Trigonal NbMo7C4 from first principles

NbMo7C4 was modelled from Ta2C (P-3m1) by replacing Ta by Mo, then replacing 12.5% of the Mo by Nb in an ordered pattern.

How was it computed?
We optimised the atoms and lattice with plane-wave r2SCAN, keeping the symmetry. For comparison we relaxed it with the hybrid HSE06 and PBEsol.

Computing times, on virtual CPUs of a shared AMD EPYC server
Method | k-points | One run
r2SCAN | 7×6×6 | 94 s on 1 CPU
PBEsol | 7×6×6 | 52 s on 1 CPU
r2SCAN+D3(BJ)-ATM | 7×6×6 | 63 s on 1 CPU
HSE06 | 7×6×6 | 2.1 min on 6 CPUs
One run is the wall time to compute the 12-atom cell from scratch, at fixed geometry with those k-points, plus any analysis of its bands, orbitals and charges, which differs between methods.

The formation energy's elemental references include diamond-cubic C. HSE06 tends to make a metal's bands too wide and its moments too large, so a GGA is often nearer to measurement. The density of states is a broadened average over interpolated bands, and can be 20% or more from the value at the Fermi level itself.

What does the calculation predict?
Formation energy (eV/atom): r2SCAN gives −0.187, HSE06 gives −0.175, PBEsol gives −0.206
Volume per atom (Å³): r2SCAN gives 12.66, HSE06 gives 12.42, PBEsol gives 12.43
Bulk modulus (GPa): PBEsol gives 283
Density of states within 0.4 eV of E_F (states/eV per atom): r2SCAN gives 0.44, HSE06 gives 0.34, PBEsol gives 0.45

It has no band gap in r2SCAN, and the states at the Fermi level are mainly Mo d. It has none in HSE06 either.

What is known of its stability?
At 0 K, r2SCAN finds no imaginary vibration at the zone centre. Its r2SCAN energy of mixing from Mo2C and Nb2C in the P-3m1 structure is −18 meV/atom.

Where are the atoms?
data_NbMo7C4
_symmetry_space_group_name_H-M 'P3m1'
_symmetry_Int_Tables_number 156
_cell_length_a 6.13
_cell_length_b 6.13
_cell_length_c 4.67
_cell_angle_alpha 90
_cell_angle_beta 90
_cell_angle_gamma 120
loop_
_atom_site_label
_atom_site_fract_x
_atom_site_fract_y
_atom_site_fract_z
C1 0.1663 0.3327 0.9955
C2 0.6667 0.3333 0.0048
Nb1 0 0 0.2612
Mo1 0.0024 0.5012 0.2482
Mo2 0.337 0.1685 0.751
Mo3 0.3333 0.6667 0.75